Y4CuIr3 (Im-3m)

This crystal was built from YIr (Pm-3m) by replacing 25% of the Ir by Cu in an ordered pattern.

Method
The geometry is from PBEsol (VASP, 500 eV cutoff) under symmetry constraints. Values from the machine-learned potential PET-OMAD-S follow a separate relaxation.

Computing times, on virtual CPUs of a shared Intel Xeon server
Method | k-points | One run
PBEsol (VASP) | 8×8×8 | 2.2 min on 1 CPU
r2SCAN+rVV10 (VASP) | 8×8×8 | 7.9 min on 4 CPUs
PET-OMAD-S | n/a | under 1 s on 1 CPU
One run is the wall time to compute the 8-atom cell from scratch, at fixed geometry with those k-points, plus any analysis of its bands, orbitals and charges, which differs between methods.

PBEsol: This metal's shear constants change too much with the k-mesh or smearing to give. The thermal expansion is from quasi-harmonic theory to first order, for the perfect crystal. Against 85 measured crystals, PBEsol's mean coefficient was typically 8% off in insulators and 12% in metals, mostly too low, and one time in ten a quarter off or more. The phonons were computed in supercells, with k-meshes of their own and a smearing of 0.3 eV. The learned potential's expansion is only a rough guide: typically 10% off PBEsol's, and at times a third or more. A metal's electrons add a small part, which the learned potential leaves out. The heat capacity is that of harmonic phonons and any free electrons at the static lattice, with the work of expansion. Against 97 measured crystals, PBEsol's heat capacity was typically 1.5% off, and one time in ten 5% or more.

Structure
data_Y4CuIr3
_symmetry_space_group_name_H-M 'Im-3m'
_symmetry_Int_Tables_number 229
_cell_length_a 6.783
_cell_length_b 6.783
_cell_length_c 6.783
_cell_angle_alpha 90
_cell_angle_beta 90
_cell_angle_gamma 90
loop_
_atom_site_label
_atom_site_fract_x
_atom_site_fract_y
_atom_site_fract_z
Y1 0.25 0.25 0.25
Cu1 0 0 0
Ir1 0 0 0.5

Stability
At 0 K, PBEsol finds no imaginary vibration at the zone centre. Its PBEsol energy of mixing from YIr and YCu in the Pm-3m structure is −31 meV/atom.

Properties
Property | Method and value
Formation energy (eV/atom) | PBEsol gives −0.661, PET-OMAD-S gives −0.651
Volume per atom (Å³) | PBEsol gives 19.50, PET-OMAD-S gives 19.49
Mean linear thermal expansion coefficient at 300 K (10⁻⁶/K) | PBEsol gives 9.4, PET-OMAD-S gives 10.3
Heat capacity at constant pressure at 300 K (J/(K·mol of atoms)) | PBEsol gives 24.8, PET-OMAD-S gives 24.5

It has no band gap in PBEsol, and the states at the Fermi level are mainly Ir d and Y d.